Computed properties of Mg3Cd4HgS8 (Pm)

Mg3Cd4HgS8 was modelled from Mg3Cd4HgSe8 (Pm; itself made from CdSe by substitution) by replacing Se by S.

Method
LDA: plane-wave DFT (VASP), gave the structure
HSE06@PBE: hybrid DFT (GPAW), at the LDA geometry
MACE-MPA-0: machine-learned potential, relaxed for itself

Computing times, on virtual CPUs of a shared server
Method | k-points | One run
LDA (VASP) | 3×6×2 | not given
GLLB-SC (GPAW) | 3×6×2 | 3.5 min on 2 CPUs
HSE06@PBE (GPAW) | 2×3×1 | 81 s on 4 CPUs
MACE-MPA-0 | n/a | under 1 s on 1 CPU
One run is the wall time to compute the 16-atom cell from scratch, at fixed geometry with those k-points, plus any analysis of its bands, orbitals and charges, which differs between methods.

Spin-orbit coupling is left out of the properties listed below, though the crystal holds Hg. The formation energy's elemental references include the S8 molecule.

Structure
Monoclinic, Pm (No. 6), with a = 6.991 Å, b = 4.060 Å, c = 13.150 Å, β = 90.0°
Mg 1b (0.831, 1/2, 0.2503), 1b (0.168, 1/2, 0.4987), 1b (0.833, 1/2, 0.7477)
S 1b (0.842, 1/2, 0.4347), 1b (0.160, 1/2, 0.1927), 1b (0.827, 1/2, 0.9324), 1b (0.159, 1/2, 0.6832), 1a (0.329, 0, 0.4442), 1a (0.673, 0, 0.1923), 1a (0.334, 0, 0.9355), 1a (0.675, 0, 0.6904)
Cd 1a (0.334, 0, 0.2535), 1a (0.672, 0, 0.5001), 1a (0.332, 0, 0.7449), 1a (0.667, 0, 0.0019)
Hg 1b (0.163, 1/2, 0.0012)

Properties
Method | Band gap (eV) | Formation energy (eV/atom) | Volume per atom (Å³) | Bulk modulus (GPa)
LDA | 1.24 | −0.937 | 23.33 | n/a
HSE06@PBE | 2.42 | n/a | n/a | n/a
MACE-MPA-0 | n/a | −0.875 | 25.22 | 51

In LDA the gap is direct; the valence edge is mainly S p; the conduction edge is mainly S s and Cd s.

Stability
At 0 K, MACE-MPA-0 finds no imaginary vibration in a supercell of 32 atoms.